Crystal record: Hg5S2Te3 (Imm2)

Hg5S2Te3 was derived from Cd5S2Te3 (Imm2; itself made from CdTe by substitution) by replacing Cd by Hg.

Structure relaxed by r2SCAN in our DFT code. Relaxed separately: PBEsol (our DFT code).

Computing times, on virtual CPUs of a shared AMD EPYC server
Method | k-points | One run
r2SCAN (our DFT code) | 6×6×6 | 3.7 min on 1 CPU
PBEsol (our DFT code) | 6×6×6 | 2.2 min on 1 CPU
r2SCANh (VASP) | 3×3×3 | not given
HSE06 (our DFT code) | 3×3×3 | 82 s on 2 CPUs
One run is the wall time to compute the 10-atom cell from scratch, at fixed geometry with those k-points, plus any analysis of its bands, orbitals and charges, which differs between methods.

The formation energy's elemental references include the S8 molecule. For the thermal conductivity, force constants were fitted to randomly displaced supercells, with k-meshes of their own, for the phonons' Boltzmann equation with three-phonon, four-phonon and isotope scattering. The crystal is perfect, ordered and at its 0 K volume, and conduction and scattering by electrons are left out. With PBEsol, half of about 90 measured crystals came within a fifth and nine in ten within a factor of 1.7, not counting the softest and most anharmonic, for which no value is given. Heat that tunnels between modes is added, by Wigner's formula. Where a gap was too narrow for Born charges, long-range dipole forces are left out, which in tests changed a value by up to about 10%. A random alloy can conduct several times less than an ordered one, and tens of times less if its masses differ widely.

Property | r2SCAN | PBEsol
Formation energy (eV/atom) | −0.188 | −0.147
Volume per atom (Å³) | 31.34 | 30.49
Mean lattice thermal conductivity at 300 K (W/(m K)) | n/a | 0.76
Bulk modulus (GPa) | n/a | 46

It has no band gap in r2SCAN.

At 0 K, r2SCAN finds no imaginary vibration at the zone centre, though the machine-learned potential PET-OMat-S+D3(BJ) finds a vibration that is very soft or unstable.

{"space_group": "Imm2 (No. 44)", "abc_angstrom": [4.465, 22.337, 6.285], "angles": [90, 90, 90], "sites": [["S", "4d", 0, 0.2059, 0.7553], ["Hg", "4d", 0, 0.1078, 0.9754], ["Hg", "4d", 0, 0.2921, 0.0395], ["Hg", "2b", 0.5, 0, 0.4659], ["Te", "4d", 0, 0.3905, 0.7501], ["Te", "2a", 0, 0, 0.7434]]}